Relaxed structures: PdBrCl

A uniaxial stress strained PdBrCl along [100]. Positive strain is tensile. Indices refer to the conventional cell of the ordered crystal (Cc). The atoms and the rest of the lattice relaxed, so that the only stress is the imposed one.

PdBrCl (Cc), relaxed in rev-vdW-DF2 (VASP):
{"group": "Cc", "cell": {"a": 12.365, "b": 3.856, "c": 6.463, "beta": 101.91}, "sites": [["Br", "4a", 0.1359, 0.316, 0.3037], ["Cl", "4a", 0.3675, 0.17, 0.6975], ["Pd", "4a", 0.4966, 0.0005, 0.9988]]}

PdBrCl (Cc), -2% uniaxial strain along [100], relaxed in rev-vdW-DF2 (VASP):
{"group": "Cc", "cell": {"a": 12.118, "b": 3.876, "c": 6.488, "beta": 101.7}, "sites": [["Br", "4a", 0.3622, 0.1839, 0.1975], ["Cl", "4a", 0.1344, 0.3301, 0.8013], ["Pd", "4a", 0.0035, 0.4994, 0.5012]]}

PdBrCl (Cc), -1% uniaxial strain along [100], relaxed in rev-vdW-DF2 (VASP):
{"group": "Cc", "cell": {"a": 12.237, "b": 3.865, "c": 6.475, "beta": 101.82}, "sites": [["Br", "4a", 0.3631, 0.184, 0.1968], ["Cl", "4a", 0.1335, 0.3301, 0.802], ["Pd", "4a", 0.0034, 0.4995, 0.5012]]}

PdBrCl (Cc), +1% uniaxial strain along [100], relaxed in rev-vdW-DF2 (VASP):
{"group": "Cc", "cell": {"a": 12.484, "b": 3.847, "c": 6.456, "beta": 102.07}, "sites": [["Br", "4a", 0.135, 0.3161, 0.3046], ["Cl", "4a", 0.3684, 0.1698, 0.6967], ["Pd", "4a", 0.4966, 0.0004, 0.9987]]}

PdBrCl (Cc), +2% uniaxial strain along [100], relaxed in rev-vdW-DF2 (VASP):
{"group": "Cc", "cell": {"a": 12.608, "b": 3.841, "c": 6.448, "beta": 102.26}, "sites": [["Br", "4a", 0.134, 0.3161, 0.3055], ["Cl", "4a", 0.3694, 0.1697, 0.6958], ["Pd", "4a", 0.4966, 0.0003, 0.9987]]}

PdBrCl (Cc), +2% uniaxial strain along [100], other dimensions held, relaxed in rev-vdW-DF2 (VASP):
{"group": "Cc", "cell": {"a": 12.613, "b": 3.857, "c": 6.469, "beta": 102.15}, "sites": [["Br", "4a", 0.1338, 0.3188, 0.3049], ["Cl", "4a", 0.3696, 0.1669, 0.6964], ["Pd", "4a", 0.4966, 0.0004, 0.9987]]}
